Relaxed structures: BaPdO3

In BaPdO3, a fraction x of the Pd atoms was replaced by Pt. Every composition used one cell of 10 atoms with 2 of these sites, and the atoms and the lattice relaxed.

BaPdO3 (P63mc), relaxed in SCAN+rVV10 (VASP):
{"group": "P6_3mc", "cell": {"a": 5.681, "c": 5.287}, "sites": [["Ba", "2b", "1/3", "2/3", 0.0625], ["O", "6c", 0.1538, 0.3076, 0.473], ["Pd", "2a", 0, 0, 0.2247]]}

BaPdO3 (P63mc), relaxed in optB88-vdW (SIESTA):
{"group": "P6_3mc", "cell": {"a": 5.704, "c": 5.361}, "sites": [["Ba", "2b", "1/3", "2/3", 0.0503], ["O", "6c", 0.1562, 0.3125, 0.476], ["Pd", "2a", 0, 0, 0.2279]]}

BaPtO3 (P63mc), relaxed in SCAN+rVV10 (VASP):
{"group": "P6_3mc", "cell": {"a": 5.655, "c": 5.534}, "sites": [["Ba", "2b", "1/3", "2/3", 0.0855], ["O", "6c", 0.1513, 0.3025, 0.4673], ["Pt", "2a", 0, 0, 0.2187]]}
